Computed properties of Mg2GeO4 (R-3)

Mg2GeO4 was built from Zn2GeO4 (R-3) by replacing Zn by Mg.

r2SCAN: meta-GGA DFT (our DFT code), gave the structure
HSE06: hybrid DFT (our DFT code), at the r2SCAN geometry
PBEsol: plane-wave DFT (our DFT code), relaxed for itself
DD-RSH-CAM+SOC: dielectric-dependent hybrid DFT (our DFT code), at the r2SCAN geometry

Computing times, on virtual CPUs of a shared AMD EPYC server
Method | k-points | One run
r2SCAN (our DFT code) | 3×3×3 | 73 s on 2 CPUs
PBEsol (our DFT code) | 3×3×3 | 50 s on 2 CPUs
TASK (VASP) | 3×3×3 | not given
r2SCAN+D3(BJ)-ATM (our DFT code) | 3×3×3 | 22 s on 2 CPUs
HSE06 (our DFT code) | 2×2×2 | 73 s on 2 CPUs
DD-RSH-CAM+SOC (our DFT code) | 2×2×2 | 3.1 min on 12 CPUs
One run is the wall time to compute the 42-atom cell from scratch, at fixed geometry with those k-points, plus any analysis of its bands, orbitals and charges, which differs between methods. One run of DD-RSH-CAM+SOC (our DFT code) leaves out the run for its permittivity.

DD-RSH-CAM is a range-separated dielectric-dependent hybrid on PBE, with full exact exchange at short range and a share 1/ε∞ at long range. Its range is here the published mean, and isn't fitted. By the cell's electronic permittivity in r2SCAN, 1/ε∞ is 37.6%.

The crystal is trigonal, R-3 (No. 148, hexagonal axes), with a = 14.227 Å, c = 9.577 Å. Its sites are O 18f (0.3290, 0.0050, 0.249), 18f (0.1127, 0.2158, 0.252), 18f (0.2118, 0.0892, 0.402), 18f (0.2054, 0.0823, 0.097); Mg 18f (0.1888, 0.2102, 0.085), 18f (0.2172, 0.0251, 0.582); Ge 18f (0.2146, 0.0204, 0.250). Mg has 4 O at 1.94 to 1.98 Å; Ge has 4 O at 1.75 to 1.76 Å.

Property | Method and value
Band gap (eV) | r2SCAN gives 4.13, HSE06 gives 5.27, PBEsol gives 3.36, DD-RSH-CAM+SOC gives 7.90
Formation energy (eV/atom) | r2SCAN gives −2.510, PBEsol gives −2.343
Volume per atom (Å³) | r2SCAN gives 13.32, PBEsol gives 13.43
Mean static permittivity | r2SCAN gives 5.8, PBEsol gives 6.2
Harmonic-mean electron mass (m_e) | r2SCAN gives 0.408
Long-wavelength refractive index | r2SCAN gives 1.63, PBEsol gives 1.69

In r2SCAN the gap is nearly direct; the valence edge is mainly O p; the conduction edge is mainly Mg s and O s.

At 0 K, r2SCAN finds no imaginary vibration at the zone centre.